Crystal record: Sc2AlSe (R3m)

Sc2AlSe was modelled from Sc2InS (R3m) by replacing S by Se, then replacing In by Al.

We optimised the atoms and lattice with plane-wave r2SCAN in VASP, keeping the symmetry. We then ran RPA@r2SCAN (VASP) on the result. For comparison we relaxed it with PBEsol (VASP) and the machine-learned potential PET-MAD-S 1.6.

Computing times, on virtual CPUs of a shared Intel Xeon server
Method | k-points | One run
r2SCAN (VASP) | 11×11×11 | 3.4 min on 1 CPU
PBEsol (VASP) | 11×11×11 | 68 s on 1 CPU
rSCAN (VASP) | 11×11×11 | 5.2 min on 1 CPU
MS1 (VASP) | 11×11×11 | 3.6 min on 1 CPU
RPA@r2SCAN (VASP) | n/a | 46 min on 16 CPUs
PET-MAD-S 1.6 | n/a | under 1 s on 1 CPU
One run is the wall time to compute the 4-atom cell from scratch, at fixed geometry with those k-points, plus any analysis of its bands, orbitals and charges, which differs between methods. The RPA's time for a cell covers about twenty starts of its program, on the primitive cell and several k-meshes, which count as one run.

A machine-learned potential finds that this structure, once disturbed, distorts and gains at least 27 meV per atom. The RPA's numerical error is about 5 meV per atom in a crystal with a clear gap and 15 in one without, or at times three times that, so it doesn't resolve smaller differences. The Fermi velocity is from interpolated bands, which at times puts it 10 to 20% too low. The density of states is a broadened average over interpolated bands, and can be 20% or more from the value at the Fermi level itself.

The crystal is trigonal (R3m). Its primitive cell in fractional coordinates:
a, b, c = 3.589, 3.589, 7.954 Å; α, β, γ = 90°, 103.04°, 120°
Se 0.7926 0.3963 0.1888
Sc 0.9803 0.9902 0.9705
Sc 0.6105 0.8052 0.4157
Al 0.1291 0.5645 0.6936

Formation energy (eV/atom): r2SCAN gives −0.964, PBEsol gives −0.896, RPA@r2SCAN gives −0.947, PET-MAD-S 1.6 gives −0.968
Volume per atom (Å³): r2SCAN gives 21.42, PBEsol gives 20.73, PET-MAD-S 1.6 gives 21.50
Bulk modulus (GPa): PET-MAD-S 1.6 gives 74
Density of states at E_F (states/eV per atom): r2SCAN gives 0.60, PBEsol gives 0.65
Mean Fermi velocity (10⁵ m/s): r2SCAN gives 3.2, PBEsol gives 3.2

It has no band gap in r2SCAN, and the states at the Fermi level are mainly Sc d.

At 0 K, PET-MAD-S 1.6 finds it unstable, with imaginary vibration in a supercell of 16 atoms (down to 127i cm⁻¹).